Trigonal MgPt3Ga3 from first principles

The starting structure is a calculated one from the Alexandria database (agm003548008).

Our DFT code relaxed the cell in r2SCAN, with our DFT code's soft PAW datasets, plane waves to 500 eV, Gaussian smearing of 0.1 eV. A copy was also relaxed with PBEsol (our DFT code) and the machine-learned potential PET-OMAD-S.

Computing times, on virtual CPUs of a shared Intel Xeon server
Method | k-points | One run
r2SCAN (our DFT code) | 6×6×6 | 3.4 min on 2 CPUs
r2SCAN (GPAW) | 6×6×6 | not given
PBEsol (our DFT code) | 6×6×6 | 2.2 min on 2 CPUs
r2SCAN+SOC (our DFT code) | 6×6×6 | 4.7 min on 4 CPUs
HSE06 (our DFT code) | 6×6×6 | 3 min on 16 CPUs
HISS (our DFT code) | 6×6×6 | 2.5 min on 16 CPUs
PET-OMAD-S | n/a | under 1 s on 1 CPU
One run is the wall time to compute the 14-atom cell from scratch, at fixed geometry with those k-points, plus any analysis of its bands, orbitals and charges, which differs between methods.

The density of states is a broadened average over interpolated bands, and can be 20% or more from the value at the Fermi level itself.

The crystal is trigonal (R-3). Its primitive cell in POSCAR format:
MgPt3Ga3
1.0
3.3839 1.9537 5.7459
-3.3839 1.9537 5.7459
0 -3.9074 5.7459
Mg Ga Pt
2 6 6
Direct
0.8383 0.8383 0.8383
0.1617 0.1617 0.1617
0.0269 0.2297 0.5996
0.9731 0.7703 0.4004
0.2297 0.5996 0.0269
0.7703 0.4004 0.9731
0.5996 0.0269 0.2297
0.4004 0.9731 0.7703
0.6919 0.1834 0.4251
0.3081 0.8166 0.5749
0.1834 0.4251 0.6919
0.8166 0.5749 0.3081
0.4251 0.6919 0.1834
0.5749 0.3081 0.8166

Formation energy (eV/atom): r2SCAN gives −0.715, PBEsol gives −0.659, PET-OMAD-S gives −0.632
Volume per atom (Å³): r2SCAN gives 16.28, PBEsol gives 16.07, PET-OMAD-S gives 16.05
Bulk modulus (GPa): PBEsol gives 149, PET-OMAD-S gives 140
Density of states within 0.4 eV of E_F (states/eV per atom): r2SCAN gives 0.24, PBEsol gives 0.26
Shear modulus (GPa): PBEsol gives 56, PET-OMAD-S gives 48

It has no band gap in r2SCAN. It has none in HSE06 or HISS either.

At 0 K, PBEsol finds no imaginary vibration at the zone centre.